Relaxed structures: LuIn2Ga

A uniaxial stress strained LuIn2Ga along [100]. Positive strain is tensile. The atoms and the rest of the lattice relaxed, so that the only stress is the imposed one.

LuIn2Ga (P4/mmm), -0.8% uniaxial strain along [100], relaxed in PBEsol (VASP):
{"group": "Pmmm", "cell": {"a": 4.334, "b": 4.382, "c": 4.498}, "sites": [["Ga", "1f", 0.5, 0.5, 0], ["In", "1d", 0.5, 0, 0.5], ["In", "1g", 0, 0.5, 0.5], ["Lu", "1a", 0, 0, 0]]}

LuIn2Ga (P4/mmm), +0.8% uniaxial strain along [100], relaxed in PBEsol (VASP):
{"group": "Pmmm", "cell": {"a": 4.356, "b": 4.404, "c": 4.479}, "sites": [["Ga", "1f", 0.5, 0.5, 0], ["In", "1d", 0.5, 0, 0.5], ["In", "1g", 0, 0.5, 0.5], ["Lu", "1a", 0, 0, 0]]}

LuIn2Ga (P4/mmm), +1.6% uniaxial strain along [100], relaxed in PBEsol (VASP):
{"group": "Pmmm", "cell": {"a": 4.346, "b": 4.439, "c": 4.472}, "sites": [["Ga", "1f", 0.5, 0.5, 0], ["In", "1d", 0.5, 0, 0.5], ["In", "1g", 0, 0.5, 0.5], ["Lu", "1a", 0, 0, 0]]}

LuIn2Ga (P4/mmm), +1.6% uniaxial strain along [100], other dimensions held, relaxed in PBEsol (VASP):
{"group": "Pmmm", "cell": {"a": 4.369, "b": 4.439, "c": 4.487}, "sites": [["Ga", "1f", 0.5, 0.5, 0], ["In", "1d", 0.5, 0, 0.5], ["In", "1g", 0, 0.5, 0.5], ["Lu", "1a", 0, 0, 0]]}
